Relaxed structures: Ga2AsSb

Biaxial strain was applied to Ga2AsSb in the (001) plane. Positive strain is tensile. The atoms and the rest of the lattice relaxed, so that the only stress is the imposed one.

Ga2AsSb (P-4m2), relaxed in r2SCAN (VASP):
{"group": "P-4m2", "cell": {"a": 4.179, "c": 11.778}, "sites": [["As", "2g", 0, 0.5, 0.6159], ["Ga", "1a", 0, 0, 0], ["Ga", "1d", 0, 0, 0.5], ["Ga", "2f", 0.5, 0.5, 0.2677], ["Sb", "2g", 0, 0.5, 0.1337]]}

Ga2AsSb (P-4m2), +0.75% biaxial strain in the (001) plane, relaxed in r2SCAN (VASP):
{"group": "P-4m2", "cell": {"a": 4.211, "c": 11.7}, "sites": [["As", "2g", 0, 0.5, 0.6158], ["Ga", "1a", 0, 0, 0], ["Ga", "1d", 0, 0, 0.5], ["Ga", "2f", 0.5, 0.5, 0.2678], ["Sb", "2g", 0, 0.5, 0.1338]]}

Ga2AsSb (P-4m2), +0.75% biaxial strain in the (001) plane, relaxed in PBEsol (VASP):
{"group": "P-4m2", "cell": {"a": 4.202, "c": 11.677}, "sites": [["As", "2g", 0, 0.5, 0.6159], ["Ga", "1a", 0, 0, 0], ["Ga", "1d", 0, 0, 0.5], ["Ga", "2f", 0.5, 0.5, 0.2679], ["Sb", "2g", 0, 0.5, 0.1337]]}

Ga2AsSb (P-4m2), +1.5% biaxial strain in the (001) plane, relaxed in r2SCAN (VASP):
{"group": "P-4m2", "cell": {"a": 4.242, "c": 11.623}, "sites": [["As", "2g", 0, 0.5, 0.6157], ["Ga", "1a", 0, 0, 0], ["Ga", "1d", 0, 0, 0.5], ["Ga", "2f", 0.5, 0.5, 0.268], ["Sb", "2g", 0, 0.5, 0.1339]]}

Ga2AsSb (P-4m2), +1.5% biaxial strain in the (001) plane, relaxed in PBEsol (VASP):
{"group": "P-4m2", "cell": {"a": 4.233, "c": 11.584}, "sites": [["As", "2g", 0, 0.5, 0.6157], ["Ga", "1a", 0, 0, 0], ["Ga", "1d", 0, 0, 0.5], ["Ga", "2f", 0.5, 0.5, 0.2681], ["Sb", "2g", 0, 0.5, 0.1339]]}

Ga2AsSb (P-4m2), +2.25% biaxial strain in the (001) plane, relaxed in r2SCAN (VASP):
{"group": "P-4m2", "cell": {"a": 4.273, "c": 11.541}, "sites": [["As", "2g", 0, 0.5, 0.6155], ["Ga", "1a", 0, 0, 0], ["Ga", "1d", 0, 0, 0.5], ["Ga", "2f", 0.5, 0.5, 0.2682], ["Sb", "2g", 0, 0.5, 0.134]]}

Ga2AsSb (P-4m2), +2.25% biaxial strain in the (001) plane, relaxed in PBEsol (VASP):
{"group": "P-4m2", "cell": {"a": 4.264, "c": 11.498}, "sites": [["As", "2g", 0, 0.5, 0.6155], ["Ga", "1a", 0, 0, 0], ["Ga", "1d", 0, 0, 0.5], ["Ga", "2f", 0.5, 0.5, 0.2683], ["Sb", "2g", 0, 0.5, 0.134]]}

Ga2AsSb (P-4m2), +2.25% biaxial strain in the (001) plane, other dimensions held, relaxed in r2SCAN (VASP):
{"group": "P-4m2", "cell": {"a": 4.273, "c": 11.777}, "sites": [["As", "2g", 0, 0.5, 0.6159], ["Ga", "1a", 0, 0, 0], ["Ga", "1d", 0, 0, 0.5], ["Ga", "2f", 0.5, 0.5, 0.2675], ["Sb", "2g", 0, 0.5, 0.1337]]}

Ga2AsSb (P-4m2), +2.25% biaxial strain in the (001) plane, other dimensions held, relaxed in PBEsol (VASP):
{"group": "P-4m2", "cell": {"a": 4.264, "c": 11.758}, "sites": [["As", "2g", 0, 0.5, 0.616], ["Ga", "1a", 0, 0, 0], ["Ga", "1d", 0, 0, 0.5], ["Ga", "2f", 0.5, 0.5, 0.2676], ["Sb", "2g", 0, 0.5, 0.1336]]}
